Relaxed structures: Sn2Ge2SSe3

Biaxial strain was applied to Sn2Ge2SSe3 in the (001) plane. Positive strain is tensile. Indices refer to the conventional cell of the ordered crystal (Pm). The atoms and the rest of the lattice relaxed, so that the only stress is the imposed one.

Sn2Ge2SSe3 (Pm), -1.5% biaxial strain in the (001) plane, relaxed in r2SCAN+rVV10:
{"group": "Pm", "cell": {"a": 8.935, "b": 3.857, "c": 11.263, "beta": 90.01}, "sites": [["Ge", "1a", 0.5517, 0, 0.1424], ["Ge", "1b", 0.3169, 0.5, 0.3709], ["Ge", "1b", 0.8119, 0.5, 0.3802], ["Ge", "1b", 0.9451, 0.5, 0.8658], ["S", "1a", 0.4904, 0, 0.3518], ["S", "1b", 0.4949, 0.5, 0.6537], ["Se", "1a", 0.2421, 0, 0.8552], ["Se", "1a", 0.7561, 0, 0.8531], ["Se", "1a", 0.998, 0, 0.3539], ["Se", "1b", 0.2636, 0.5, 0.1497], ["Se", "1b", 0.7404, 0.5, 0.1613], ["Se", "1b", 0.991, 0.5, 0.6447], ["Sn", "1a", 0.053, 0, 0.109], ["Sn", "1a", 0.2046, 0, 0.6115], ["Sn", "1a", 0.6865, 0, 0.6102], ["Sn", "1b", 0.4539, 0.5, 0.8866]]}

Sn2Ge2SSe3 (Pm), -1.5% biaxial strain in the (001) plane, relaxed in rVV10:
{"group": "Pm", "cell": {"a": 8.886, "b": 3.987, "c": 11.584, "beta": 90.01}, "sites": [["Ge", "1a", 0.5539, 0, 0.1444], ["Ge", "1b", 0.3198, 0.5, 0.3687], ["Ge", "1b", 0.8127, 0.5, 0.3772], ["Ge", "1b", 0.9448, 0.5, 0.8636], ["S", "1a", 0.4983, 0, 0.3535], ["S", "1b", 0.4867, 0.5, 0.652], ["Se", "1a", 0.0053, 0, 0.3566], ["Se", "1a", 0.2334, 0, 0.8568], ["Se", "1a", 0.749, 0, 0.8561], ["Se", "1b", 0.2702, 0.5, 0.1478], ["Se", "1b", 0.7491, 0.5, 0.1578], ["Se", "1b", 0.9839, 0.5, 0.6428], ["Sn", "1a", 0.0527, 0, 0.1126], ["Sn", "1a", 0.2039, 0, 0.6134], ["Sn", "1a", 0.6843, 0, 0.6133], ["Sn", "1b", 0.452, 0.5, 0.8836]]}

Sn2Ge2SSe3 (Pm), +1.5% biaxial strain in the (001) plane, relaxed in r2SCAN+rVV10:
{"group": "Pm", "cell": {"a": 9.207, "b": 3.975, "c": 11.074, "beta": 90.05}, "sites": [["Ge", "1a", 0.5557, 0, 0.8582], ["Ge", "1b", 0.3226, 0.5, 0.626], ["Ge", "1b", 0.8139, 0.5, 0.6187], ["Ge", "1b", 0.938, 0.5, 0.1312], ["S", "1a", 0.4875, 0, 0.6477], ["S", "1b", 0.4996, 0.5, 0.3511], ["Se", "1a", 0.2497, 0, 0.1445], ["Se", "1a", 0.7583, 0, 0.1472], ["Se", "1a", 0.9915, 0, 0.6453], ["Se", "1b", 0.2607, 0.5, 0.8488], ["Se", "1b", 0.7361, 0.5, 0.8391], ["Se", "1b", 0.9943, 0.5, 0.3542], ["Sn", "1a", 0.0598, 0, 0.8904], ["Sn", "1a", 0.197, 0, 0.3888], ["Sn", "1a", 0.6825, 0, 0.3927], ["Sn", "1b", 0.4529, 0.5, 0.1162]]}

Sn2Ge2SSe3 (Pm), +1.5% biaxial strain in the (001) plane, relaxed in rVV10:
{"group": "Pm", "cell": {"a": 9.157, "b": 4.108, "c": 11.392, "beta": 90.06}, "sites": [["Ge", "1a", 0.5574, 0, 0.8565], ["Ge", "1b", 0.3249, 0.5, 0.6286], ["Ge", "1b", 0.814, 0.5, 0.6223], ["Ge", "1b", 0.9384, 0.5, 0.1336], ["S", "1a", 0.4943, 0, 0.6466], ["S", "1b", 0.4921, 0.5, 0.3527], ["Se", "1a", 0.2417, 0, 0.1422], ["Se", "1a", 0.7523, 0, 0.1442], ["Se", "1a", 0.9979, 0, 0.6423], ["Se", "1b", 0.2665, 0.5, 0.8509], ["Se", "1b", 0.7439, 0.5, 0.8432], ["Se", "1b", 0.9883, 0.5, 0.3563], ["Sn", "1a", 0.0589, 0, 0.8863], ["Sn", "1a", 0.1974, 0, 0.3861], ["Sn", "1a", 0.6807, 0, 0.3889], ["Sn", "1b", 0.4511, 0.5, 0.1193]]}

Sn2Ge2SSe3 (Pm), +3% biaxial strain in the (001) plane, relaxed in r2SCAN+rVV10:
{"group": "Pm", "cell": {"a": 9.344, "b": 4.033, "c": 10.957, "beta": 90.05}, "sites": [["Ge", "1a", 0.5569, 0, 0.8584], ["Ge", "1b", 0.3255, 0.5, 0.6235], ["Ge", "1b", 0.8149, 0.5, 0.618], ["Ge", "1b", 0.9338, 0.5, 0.129], ["S", "1a", 0.4859, 0, 0.647], ["S", "1b", 0.5024, 0.5, 0.3534], ["Se", "1a", 0.2546, 0, 0.1448], ["Se", "1a", 0.7588, 0, 0.1475], ["Se", "1a", 0.988, 0, 0.6455], ["Se", "1b", 0.2592, 0.5, 0.8477], ["Se", "1b", 0.7332, 0.5, 0.8392], ["Se", "1b", 0.9961, 0.5, 0.3532], ["Sn", "1a", 0.0635, 0, 0.8912], ["Sn", "1a", 0.1933, 0, 0.3896], ["Sn", "1a", 0.6807, 0, 0.3951], ["Sn", "1b", 0.4532, 0.5, 0.1169]]}

Sn2Ge2SSe3 (Pm), +3% biaxial strain in the (001) plane, relaxed in rVV10:
{"group": "Pm", "cell": {"a": 9.292, "b": 4.169, "c": 11.278, "beta": 90.07}, "sites": [["Ge", "1a", 0.5585, 0, 0.8571], ["Ge", "1b", 0.3272, 0.5, 0.6267], ["Ge", "1b", 0.8147, 0.5, 0.6217], ["Ge", "1b", 0.9349, 0.5, 0.1316], ["S", "1a", 0.4918, 0, 0.6465], ["S", "1b", 0.4956, 0.5, 0.3547], ["Se", "1a", 0.2472, 0, 0.1421], ["Se", "1a", 0.7536, 0, 0.1444], ["Se", "1a", 0.9938, 0, 0.6423], ["Se", "1b", 0.2639, 0.5, 0.8501], ["Se", "1b", 0.7408, 0.5, 0.8433], ["Se", "1b", 0.9909, 0.5, 0.3554], ["Sn", "1a", 0.0617, 0, 0.8869], ["Sn", "1a", 0.1944, 0, 0.3866], ["Sn", "1a", 0.6793, 0, 0.3908], ["Sn", "1b", 0.4517, 0.5, 0.1198]]}

Sn2Ge2SSe3 (Pm), +3% biaxial strain in the (001) plane, other dimensions held, relaxed in r2SCAN+rVV10:
{"group": "Pm", "cell": {"a": 9.344, "b": 4.033, "c": 11.174, "beta": 90.06}, "sites": [["Ge", "1a", 0.5566, 0, 0.856], ["Ge", "1b", 0.3239, 0.5, 0.6279], ["Ge", "1b", 0.8146, 0.5, 0.6203], ["Ge", "1b", 0.9363, 0.5, 0.133], ["S", "1a", 0.4854, 0, 0.6489], ["S", "1b", 0.5025, 0.5, 0.3507], ["Se", "1a", 0.2527, 0, 0.1454], ["Se", "1a", 0.7601, 0, 0.1492], ["Se", "1a", 0.9889, 0, 0.6461], ["Se", "1b", 0.2591, 0.5, 0.8481], ["Se", "1b", 0.7336, 0.5, 0.8376], ["Se", "1b", 0.9961, 0.5, 0.3535], ["Sn", "1a", 0.0619, 0, 0.8873], ["Sn", "1a", 0.1948, 0, 0.3864], ["Sn", "1a", 0.6814, 0, 0.391], ["Sn", "1b", 0.452, 0.5, 0.1189]]}

Sn2Ge2SSe3 (Pm), +3% biaxial strain in the (001) plane, other dimensions held, relaxed in rVV10:
{"group": "Pm", "cell": {"a": 9.292, "b": 4.169, "c": 11.489, "beta": 90.04}, "sites": [["Ge", "1a", 0.5588, 0, 0.1459], ["Ge", "1b", 0.3257, 0.5, 0.3693], ["Ge", "1b", 0.8165, 0.5, 0.3769], ["Ge", "1b", 0.9363, 0.5, 0.8645], ["S", "1a", 0.4917, 0, 0.3524], ["S", "1b", 0.4944, 0.5, 0.6476], ["Se", "1a", 0.2447, 0, 0.8574], ["Se", "1a", 0.754, 0, 0.8538], ["Se", "1a", 0.9967, 0, 0.357], ["Se", "1b", 0.2647, 0.5, 0.1492], ["Se", "1b", 0.7419, 0.5, 0.1588], ["Se", "1b", 0.99, 0.5, 0.6441], ["Sn", "1a", 0.0611, 0, 0.1158], ["Sn", "1a", 0.1949, 0, 0.6163], ["Sn", "1a", 0.6786, 0, 0.6123], ["Sn", "1b", 0.4502, 0.5, 0.8785]]}
